Relaxed structures: Mo2SeTe3

In Mo2SeTe3, one Se atom in 4 was replaced by As, Br or Bi. All runs used one cell of 24 atoms, in which the atoms and the lattice relaxed.

Mo2SeTe3 (P3m1), relaxed in r2SCAN+D3(BJ):
{"group": "P3m1", "cell": {"a": 3.476, "c": 13.823}, "sites": [["Mo", "1a", 0, 0, 0.7548], ["Mo", "1c", "2/3", "1/3", 0.2391], ["Se", "1a", 0, 0, 0.1246], ["Te", "1a", 0, 0, 0.3715], ["Te", "1c", "2/3", "1/3", 0.6236], ["Te", "1c", "2/3", "1/3", 0.8864]]}

Mo2SeTe3 (P3m1), relaxed in r2SCAN+D3(BJ)-ATM:
{"group": "P3m1", "cell": {"a": 3.482, "c": 13.956}, "sites": [["Mo", "1a", 0, 0, 0.7547], ["Mo", "1c", "2/3", "1/3", 0.2393], ["Se", "1a", 0, 0, 0.1259], ["Te", "1a", 0, 0, 0.3704], ["Te", "1c", "2/3", "1/3", 0.6248], ["Te", "1c", "2/3", "1/3", 0.885]]}

As substituting for Se in Mo2SeTe3 (P3m1), 1 in 4, relaxed in r2SCAN+D3(BJ):
{"group": "P3m1", "cell": {"a": 6.978, "c": 13.602}, "sites": [["As", "1a", 0, 0, 0.123], ["Mo", "1a", 0, 0, 0.7576], ["Mo", "1b", "1/3", "2/3", 0.2345], ["Mo", "3d", 0.3338, 0.1669, 0.2352], ["Mo", "3d", 0.5002, 0.0005, 0.7583], ["Se", "3d", 0.5004, 0.0008, 0.1208], ["Te", "1a", 0, 0, 0.3689], ["Te", "1b", "1/3", "2/3", 0.6253], ["Te", "1b", "1/3", "2/3", 0.8907], ["Te", "3d", 0.0017, 0.5009, 0.37], ["Te", "3d", 0.3317, 0.1659, 0.891], ["Te", "3d", 0.3337, 0.1669, 0.6248]]}

As substituting for Se in Mo2SeTe3 (P3m1), 1 in 4, relaxed in PBE+D3(BJ):
{"group": "P3m1", "cell": {"a": 6.901, "c": 13.25}, "sites": [["As", "1a", 0, 0, 0.1173], ["Mo", "1a", 0, 0, 0.7563], ["Mo", "1b", "1/3", "2/3", 0.2357], ["Mo", "3d", 0.3335, 0.1667, 0.2362], ["Mo", "3d", 0.5004, 0.0007, 0.7572], ["Se", "3d", 0.5004, 0.0008, 0.1174], ["Te", "1a", 0, 0, 0.3752], ["Te", "1b", "1/3", "2/3", 0.6189], ["Te", "1b", "1/3", "2/3", 0.8947], ["Te", "3d", 0.0014, 0.5007, 0.3763], ["Te", "3d", 0.3314, 0.1657, 0.8954], ["Te", "3d", 0.3337, 0.1669, 0.6182]]}

As substituting for Se in Mo2SeTe3 (P3m1), 1 in 4, relaxed in r2SCAN+D3(BJ)-ATM:
{"group": "P3m1", "cell": {"a": 6.992, "c": 13.715}, "sites": [["As", "1a", 0, 0, 0.124], ["Mo", "1a", 0, 0, 0.7579], ["Mo", "1b", "1/3", "2/3", 0.2342], ["Mo", "3d", 0.3338, 0.1669, 0.2349], ["Mo", "3d", 0.5002, 0.0004, 0.7586], ["Se", "3d", 0.5004, 0.0007, 0.1215], ["Te", "1a", 0, 0, 0.3675], ["Te", "1b", "1/3", "2/3", 0.6267], ["Te", "1b", "1/3", "2/3", 0.8898], ["Te", "3d", 0.0018, 0.5009, 0.3685], ["Te", "3d", 0.3318, 0.1659, 0.8902], ["Te", "3d", 0.3337, 0.1668, 0.6262]]}

Br substituting for Se in Mo2SeTe3 (P3m1), 1 in 4, spin-polarized, relaxed in r2SCAN+D3(BJ):
{"group": "P3m1", "cell": {"a": 6.981, "c": 13.818}, "sites": [["Br", "1a", 0, 0, 0.1214], ["Mo", "1a", 0, 0, 0.7545], ["Mo", "1b", "1/3", "2/3", 0.2409], ["Mo", "3d", 0.3463, 0.1732, 0.2397], ["Mo", "3d", 0.5001, 0.0002, 0.7544], ["Se", "3d", 0.0013, 0.5007, 0.1257], ["Te", "1a", 0, 0, 0.3682], ["Te", "1b", "1/3", "2/3", 0.6235], ["Te", "1b", "1/3", "2/3", 0.8856], ["Te", "3d", 0.3332, 0.1666, 0.6234], ["Te", "3d", 0.3336, 0.1668, 0.8855], ["Te", "3d", 0.5004, 0.0008, 0.3732]]}

Br substituting for Se in Mo2SeTe3 (P3m1), 1 in 4, spin-polarized, relaxed in PBE+D3(BJ):
{"group": "P3m1", "cell": {"a": 6.886, "c": 13.468}, "sites": [["Br", "1a", 0, 0, 0.1179], ["Mo", "1a", 0, 0, 0.7534], ["Mo", "1b", "1/3", "2/3", 0.2412], ["Mo", "3d", 0.3431, 0.1716, 0.2404], ["Mo", "3d", 0.5, 0.0001, 0.7533], ["Se", "3d", 0.0013, 0.5006, 0.1211], ["Te", "1a", 0, 0, 0.3759], ["Te", "1b", "1/3", "2/3", 0.6169], ["Te", "1b", "1/3", "2/3", 0.8901], ["Te", "3d", 0.3332, 0.1666, 0.6169], ["Te", "3d", 0.3337, 0.1669, 0.8899], ["Te", "3d", 0.5004, 0.0008, 0.38]]}

Br substituting for Se in Mo2SeTe3 (P3m1), 1 in 4, spin-polarized, relaxed in r2SCAN+D3(BJ)-ATM:
{"group": "P3m1", "cell": {"a": 6.996, "c": 13.95}, "sites": [["Br", "1a", 0, 0, 0.1225], ["Mo", "1a", 0, 0, 0.7545], ["Mo", "1b", "1/3", "2/3", 0.2409], ["Mo", "3d", 0.3465, 0.1732, 0.2397], ["Mo", "3d", 0.5001, 0.0002, 0.7545], ["Se", "3d", 0.0014, 0.5007, 0.1269], ["Te", "1a", 0, 0, 0.3668], ["Te", "1b", "1/3", "2/3", 0.6249], ["Te", "1b", "1/3", "2/3", 0.8843], ["Te", "3d", 0.3332, 0.1666, 0.6248], ["Te", "3d", 0.3336, 0.1668, 0.8843], ["Te", "3d", 0.5004, 0.0008, 0.3719]]}

Bi substituting for Se in Mo2SeTe3 (P3m1), 1 in 4, relaxed in r2SCAN+D3(BJ):
{"group": "P3m1", "cell": {"a": 7.012, "c": 13.733}, "sites": [["Bi", "1a", 0, 0, 0.1031], ["Mo", "1a", 0, 0, 0.756], ["Mo", "1b", "1/3", "2/3", 0.239], ["Mo", "3d", 0.0007, 0.5003, 0.7559], ["Mo", "3d", 0.3436, 0.1718, 0.2405], ["Se", "3d", 0.5001, 0.0001, 0.1264], ["Te", "1a", 0, 0, 0.3661], ["Te", "1b", "1/3", "2/3", 0.6243], ["Te", "1b", "1/3", "2/3", 0.8877], ["Te", "3d", 0.0026, 0.5013, 0.3742], ["Te", "3d", 0.3331, 0.1666, 0.6243], ["Te", "3d", 0.3335, 0.1668, 0.8867]]}

Bi substituting for Se in Mo2SeTe3 (P3m1), 1 in 4, relaxed in PBE+D3(BJ):
{"group": "P3m1", "cell": {"a": 6.936, "c": 13.402}, "sites": [["Bi", "1a", 0, 0, 0.0997], ["Mo", "1a", 0, 0, 0.7543], ["Mo", "1b", "1/3", "2/3", 0.2404], ["Mo", "3d", 0.0012, 0.5006, 0.7542], ["Mo", "3d", 0.3432, 0.1716, 0.2422], ["Se", "3d", 0.5002, 0.0004, 0.1233], ["Te", "1a", 0, 0, 0.3731], ["Te", "1b", "1/3", "2/3", 0.6175], ["Te", "1b", "1/3", "2/3", 0.8916], ["Te", "3d", 0.0024, 0.5012, 0.3805], ["Te", "3d", 0.3331, 0.1665, 0.6177], ["Te", "3d", 0.334, 0.167, 0.8899]]}

Bi substituting for Se in Mo2SeTe3 (P3m1), 1 in 4, relaxed in r2SCAN+D3(BJ)-ATM:
{"group": "P3m1", "cell": {"a": 7.026, "c": 13.848}, "sites": [["Bi", "1a", 0, 0, 0.1037], ["Mo", "1a", 0, 0, 0.7563], ["Mo", "1b", "1/3", "2/3", 0.2388], ["Mo", "3d", 0.0006, 0.5003, 0.7562], ["Mo", "3d", 0.3435, 0.1717, 0.2402], ["Se", "3d", 0, 0.5, 0.1272], ["Te", "1a", 0, 0, 0.3648], ["Te", "1b", "1/3", "2/3", 0.6257], ["Te", "1b", "1/3", "2/3", 0.8868], ["Te", "3d", 0.0026, 0.5013, 0.3728], ["Te", "3d", 0.3331, 0.1666, 0.6257], ["Te", "3d", 0.3335, 0.1668, 0.8859]]}
